Relaxed structures: BaSi2

In BaSi2, one Ba atom in 12 was replaced by K or Ca. All runs used one cell of 36 atoms, in which the atoms and the lattice relaxed.

BaSi2 (P6/mmm), relaxed in PBEsol (our DFT code):
{"group": "P6/mmm", "cell": {"a": 4.107, "c": 4.98}, "sites": [["Ba", "1a", 0, 0, 0], ["Si", "2d", "1/3", "2/3", 0.5]]}

BaSi2 (P6/mmm), relaxed in N12 (VASP):
{"group": "P6/mmm", "cell": {"a": 4.006, "c": 4.971}, "sites": [["Ba", "1a", 0, 0, 0], ["Si", "2d", "1/3", "2/3", 0.5]]}

BaSi2 (P6/mmm), relaxed in r2SCAN+SOC (our DFT code):
{"group": "P6/mmm", "cell": {"a": 4.134, "c": 5.106}, "sites": [["Ba", "1a", 0, 0, 0], ["Si", "2d", "1/3", "2/3", 0.5]]}

BaSi2 (P6/mmm), relaxed in HSE06 (our DFT code):
{"group": "P6/mmm", "cell": {"a": 4.104, "c": 5.093}, "sites": [["Ba", "1a", 0, 0, 0], ["Si", "2d", "1/3", "2/3", 0.5]]}

BaSi2 (P6/mmm), relaxed in HSE12 (our DFT code):
{"group": "P6/mmm", "cell": {"a": 4.081, "c": 5.111}, "sites": [["Ba", "1a", 0, 0, 0], ["Si", "2d", "1/3", "2/3", 0.5]]}

K substituting for Ba in BaSi2 (P6/mmm), 1 in 12, relaxed in r2SCAN (our DFT code):
{"group": "R-3m", "cell": {"a": 14.238, "c": 15.427}, "sites": [["Ba", "6c", 0, 0, 0.3357], ["Ba", "9e", 0, 0.5, 0], ["Ba", "18h", 0.0017, 0.5009, 0.667], ["K", "3a", 0, 0, 0], ["Si", "18g", 0, 0.1668, 0.5], ["Si", "18g", 0, 0.3338, 0.5], ["Si", "36i", 0.0001, 0.167, 0.8319]]}

K substituting for Ba in BaSi2 (P6/mmm), 1 in 12, relaxed in PBEsol (our DFT code):
{"group": "R-3m", "cell": {"a": 14.158, "c": 15.038}, "sites": [["Ba", "6c", 0, 0, 0.3357], ["Ba", "9e", 0, 0.5, 0], ["Ba", "18h", 0.0014, 0.5007, 0.667], ["K", "3a", 0, 0, 0], ["Si", "18g", 0, 0.1667, 0.5], ["Si", "18g", 0, 0.3337, 0.5], ["Si", "36i", 0.0001, 0.167, 0.832]]}

K substituting for Ba in BaSi2 (P6/mmm), 1 in 12, relaxed in N12 (VASP):
{"group": "R-3m", "cell": {"a": 13.855, "c": 14.972}, "sites": [["Ba", "6c", 0, 0, 0.3364], ["Ba", "9e", 0, 0.5, 0], ["Ba", "18h", 0.0006, 0.5003, 0.6671], ["K", "3a", 0, 0, 0], ["Si", "18g", 0, 0.1667, 0.5], ["Si", "18g", 0, 0.3337, 0.5], ["Si", "36i", 0.0001, 0.167, 0.8322]]}

K substituting for Ba in BaSi2 (P6/mmm), 1 in 12, relaxed in r2SCAN+SOC (our DFT code):
{"group": "R-3m", "cell": {"a": 14.238, "c": 15.423}, "sites": [["Ba", "6c", 0, 0, 0.3356], ["Ba", "9e", 0, 0.5, 0], ["Ba", "18h", 0.0018, 0.5009, 0.667], ["K", "3a", 0, 0, 0], ["Si", "18g", 0, 0.1667, 0.5], ["Si", "18g", 0, 0.3338, 0.5], ["Si", "36i", 0.0001, 0.167, 0.8319]]}

K substituting for Ba in BaSi2 (P6/mmm), 1 in 12, relaxed in HSE06 (our DFT code):
{"group": "R-3m", "cell": {"a": 14.139, "c": 15.391}, "sites": [["Ba", "6c", 0, 0, 0.3362], ["Ba", "9e", 0, 0.5, 0], ["Ba", "18h", 0.0016, 0.5008, 0.667], ["K", "3a", 0, 0, 0], ["Si", "18g", 0, 0.1666, 0.5], ["Si", "18g", 0, 0.3337, 0.5], ["Si", "36i", 0, 0.1671, 0.8315]]}

K substituting for Ba in BaSi2 (P6/mmm), 1 in 12, relaxed in HSE12 (our DFT code):
{"group": "R-3m", "cell": {"a": 14.1, "c": 15.403}, "sites": [["Ba", "6c", 0, 0, 0.3362], ["Ba", "9e", 0, 0.5, 0], ["Ba", "18h", 0.0016, 0.5008, 0.667], ["K", "3a", 0, 0, 0], ["Si", "18g", 0, 0.1665, 0.5], ["Si", "18g", 0, 0.3336, 0.5], ["Si", "36i", 0, 0.1671, 0.8315]]}

Ca substituting for Ba in BaSi2 (P6/mmm), 1 in 12, relaxed in r2SCAN (our DFT code):
{"group": "R-3m", "cell": {"a": 14.296, "c": 15.164}, "sites": [["Ba", "6c", 0, 0, 0.3319], ["Ba", "9e", 0, 0.5, 0], ["Ba", "18h", 0.0011, 0.5005, 0.3341], ["Ca", "3a", 0, 0, 0], ["Si", "18g", 0, 0.1664, 0.5], ["Si", "18g", 0, 0.3339, 0.5], ["Si", "36i", 0, 0.1655, 0.1618]]}

Ca substituting for Ba in BaSi2 (P6/mmm), 1 in 12, relaxed in PBEsol (our DFT code):
{"group": "R-3m", "cell": {"a": 14.209, "c": 14.784}, "sites": [["Ba", "6c", 0, 0, 0.332], ["Ba", "9e", 0, 0.5, 0], ["Ba", "18h", 0.0012, 0.5006, 0.3341], ["Ca", "3a", 0, 0, 0], ["Si", "18g", 0, 0.1664, 0.5], ["Si", "18g", 0, 0.3338, 0.5], ["Si", "36i", 0.0001, 0.1657, 0.1621]]}

Ca substituting for Ba in BaSi2 (P6/mmm), 1 in 12, relaxed in N12 (VASP):
{"group": "R-3m", "cell": {"a": 13.864, "c": 14.743}, "sites": [["Ba", "6c", 0, 0, 0.3323], ["Ba", "9e", 0, 0.5, 0], ["Ba", "18h", 0.0013, 0.5007, 0.3341], ["Ca", "3a", 0, 0, 0], ["Si", "18g", 0, 0.1665, 0.5], ["Si", "18g", 0, 0.3337, 0.5], ["Si", "36i", 0.0001, 0.1659, 0.1625]]}

Ca substituting for Ba in BaSi2 (P6/mmm), 1 in 12, relaxed in r2SCAN+SOC (our DFT code):
{"group": "R-3m", "cell": {"a": 14.295, "c": 15.162}, "sites": [["Ba", "6c", 0, 0, 0.3319], ["Ba", "9e", 0, 0.5, 0], ["Ba", "18h", 0.001, 0.5005, 0.3341], ["Ca", "3a", 0, 0, 0], ["Si", "18g", 0, 0.1665, 0.5], ["Si", "18g", 0, 0.3339, 0.5], ["Si", "36i", 0, 0.1655, 0.1619]]}

Ca substituting for Ba in BaSi2 (P6/mmm), 1 in 12, relaxed in HSE06 (our DFT code):
{"group": "R-3m", "cell": {"a": 14.19, "c": 15.137}, "sites": [["Ba", "6c", 0, 0, 0.3322], ["Ba", "9e", 0, 0.5, 0], ["Ba", "18h", 0.0005, 0.5003, 0.334], ["Ca", "3a", 0, 0, 0], ["Si", "18g", 0, 0.1664, 0.5], ["Si", "18g", 0, 0.3338, 0.5], ["Si", "36i", 0, 0.1658, 0.1625]]}

Ca substituting for Ba in BaSi2 (P6/mmm), 1 in 12, relaxed in HSE12 (our DFT code):
{"group": "R-3m", "cell": {"a": 14.119, "c": 15.184}, "sites": [["Ba", "6c", 0, 0, 0.3322], ["Ba", "9e", 0, 0.5, 0], ["Ba", "18h", 0.0004, 0.5002, 0.334], ["Ca", "3a", 0, 0, 0], ["Si", "18g", 0, 0.1664, 0.5], ["Si", "18g", 0, 0.3337, 0.5], ["Si", "36i", 0, 0.166, 0.1627]]}
